Relaxed structures: YNiCu

In YNiCu, every Cu atom was replaced by As or Rh. Each began in the structure of YNiCu, and the atoms and the lattice relaxed within its symmetry.

YNiCu (P-6m2), relaxed in BEEF-vdW (VASP):
{"group": "P-6m2", "cell": {"a": 4.19, "c": 3.568}, "sites": [["Cu", "1d", "1/3", "2/3", 0.5], ["Ni", "1b", 0, 0, 0.5], ["Y", "1e", "2/3", "1/3", 0]]}

YNiCu (P-6m2), relaxed in LDA (GPAW):
{"group": "P-6m2", "cell": {"a": 4.018, "c": 3.525}, "sites": [["Cu", "1d", "1/3", "2/3", 0.5], ["Ni", "1b", 0, 0, 0.5], ["Y", "1e", "2/3", "1/3", 0]]}

YNiCu (P-6m2), relaxed in r2SCAN (our DFT code):
{"group": "P-6m2", "cell": {"a": 4.065, "c": 3.694}, "sites": [["Cu", "1d", "1/3", "2/3", 0.5], ["Ni", "1b", 0, 0, 0.5], ["Y", "1e", "2/3", "1/3", 0]]}

YNiCu (P-6m2), relaxed in HSE06 (our DFT code):
{"group": "P-6m2", "cell": {"a": 4.14, "c": 3.597}, "sites": [["Cu", "1d", "1/3", "2/3", 0.5], ["Ni", "1b", 0, 0, 0.5], ["Y", "1e", "2/3", "1/3", 0]]}

YNiCu (P-6m2), relaxed in HISS (our DFT code):
{"group": "P-6m2", "cell": {"a": 4.142, "c": 3.594}, "sites": [["Cu", "1d", "1/3", "2/3", 0.5], ["Ni", "1b", 0, 0, 0.5], ["Y", "1e", "2/3", "1/3", 0]]}

YNiAs (P-6m2), relaxed in PBEsol (our DFT code):
{"group": "P-6m2", "cell": {"a": 3.99, "c": 3.864}, "sites": [["As", "1d", "1/3", "2/3", 0.5], ["Ni", "1b", 0, 0, 0.5], ["Y", "1e", "2/3", "1/3", 0]]}

YNiAs (P-6m2), relaxed in BEEF-vdW (VASP):
{"group": "P-6m2", "cell": {"a": 4.065, "c": 3.897}, "sites": [["As", "1d", "1/3", "2/3", 0.5], ["Ni", "1b", 0, 0, 0.5], ["Y", "1e", "2/3", "1/3", 0]]}

YNiAs (P-6m2), relaxed in LDA (GPAW):
{"group": "P-6m2", "cell": {"a": 3.957, "c": 3.817}, "sites": [["As", "1d", "1/3", "2/3", 0.5], ["Ni", "1b", 0, 0, 0.5], ["Y", "1e", "2/3", "1/3", 0]]}

YNiAs (P-6m2), relaxed in r2SCAN (our DFT code):
{"group": "P-6m2", "cell": {"a": 4.007, "c": 3.937}, "sites": [["As", "1d", "1/3", "2/3", 0.5], ["Ni", "1b", 0, 0, 0.5], ["Y", "1e", "2/3", "1/3", 0]]}

YNiAs (P-6m2), relaxed in HSE06 (our DFT code):
{"group": "P-6m2", "cell": {"a": 4.026, "c": 3.87}, "sites": [["As", "1d", "1/3", "2/3", 0.5], ["Ni", "1b", 0, 0, 0.5], ["Y", "1e", "2/3", "1/3", 0]]}

YNiAs (P-6m2), relaxed in HISS (our DFT code):
{"group": "P-6m2", "cell": {"a": 4.019, "c": 3.85}, "sites": [["As", "1d", "1/3", "2/3", 0.5], ["Ni", "1b", 0, 0, 0.5], ["Y", "1e", "2/3", "1/3", 0]]}

YNiRh (P-6m2), relaxed in BEEF-vdW (VASP):
{"group": "P-6m2", "cell": {"a": 4.157, "c": 3.74}, "sites": [["Ni", "1b", 0, 0, 0.5], ["Rh", "1d", "1/3", "2/3", 0.5], ["Y", "1e", "2/3", "1/3", 0]]}

YNiRh (P-6m2), relaxed in LDA (GPAW):
{"group": "P-6m2", "cell": {"a": 4.022, "c": 3.688}, "sites": [["Ni", "1b", 0, 0, 0.5], ["Rh", "1d", "1/3", "2/3", 0.5], ["Y", "1e", "2/3", "1/3", 0]]}

YNiRh (P-6m2), relaxed in r2SCAN (our DFT code):
{"group": "P-6m2", "cell": {"a": 4.077, "c": 3.789}, "sites": [["Ni", "1b", 0, 0, 0.5], ["Rh", "1d", "1/3", "2/3", 0.5], ["Y", "1e", "2/3", "1/3", 0]]}

YNiRh (P-6m2), relaxed in HSE06 (our DFT code):
{"group": "P-6m2", "cell": {"a": 4.095, "c": 3.717}, "sites": [["Ni", "1b", 0, 0, 0.5], ["Rh", "1d", "1/3", "2/3", 0.5], ["Y", "1e", "2/3", "1/3", 0]]}

YNiRh (P-6m2), relaxed in HISS (our DFT code):
{"group": "P-6m2", "cell": {"a": 4.094, "c": 3.697}, "sites": [["Ni", "1b", 0, 0, 0.5], ["Rh", "1d", "1/3", "2/3", 0.5], ["Y", "1e", "2/3", "1/3", 0]]}

YNiRh (P-6m2), held on the lattice of YNiCu, spin-polarized, relaxed in PBEsol (our DFT code):
{"group": "P-6m2", "cell": {"a": 4.056, "c": 3.606}, "sites": [["Ni", "1b", 0, 0, 0.5], ["Rh", "1d", "1/3", "2/3", 0.5], ["Y", "1e", "2/3", "1/3", 0]]}

YNiRh (P-6m2), held on the lattice of YNiCu, spin-polarized, relaxed in BEEF-vdW (VASP):
{"group": "P-6m2", "cell": {"a": 4.19, "c": 3.568}, "sites": [["Ni", "1b", 0, 0, 0.5], ["Rh", "1d", "1/3", "2/3", 0.5], ["Y", "1e", "2/3", "1/3", 0]]}

YNiRh (P-6m2), held on the lattice of YNiCu, spin-polarized, relaxed in LDA (GPAW):
{"group": "P-6m2", "cell": {"a": 4.018, "c": 3.525}, "sites": [["Ni", "1b", 0, 0, 0.5], ["Rh", "1d", "1/3", "2/3", 0.5], ["Y", "1e", "2/3", "1/3", 0]]}

YNiRh (P-6m2), held on the lattice of YNiCu, spin-polarized, relaxed in r2SCAN (our DFT code):
{"group": "P-6m2", "cell": {"a": 4.065, "c": 3.694}, "sites": [["Ni", "1b", 0, 0, 0.5], ["Rh", "1d", "1/3", "2/3", 0.5], ["Y", "1e", "2/3", "1/3", 0]]}

YNiRh (P-6m2), held on the lattice of YNiCu, spin-polarized, relaxed in HSE06 (our DFT code):
{"group": "P-6m2", "cell": {"a": 4.14, "c": 3.597}, "sites": [["Ni", "1b", 0, 0, 0.5], ["Rh", "1d", "1/3", "2/3", 0.5], ["Y", "1e", "2/3", "1/3", 0]]}

YNiRh (P-6m2), held on the lattice of YNiCu, spin-polarized, relaxed in HISS (our DFT code):
{"group": "P-6m2", "cell": {"a": 4.142, "c": 3.594}, "sites": [["Ni", "1b", 0, 0, 0.5], ["Rh", "1d", "1/3", "2/3", 0.5], ["Y", "1e", "2/3", "1/3", 0]]}
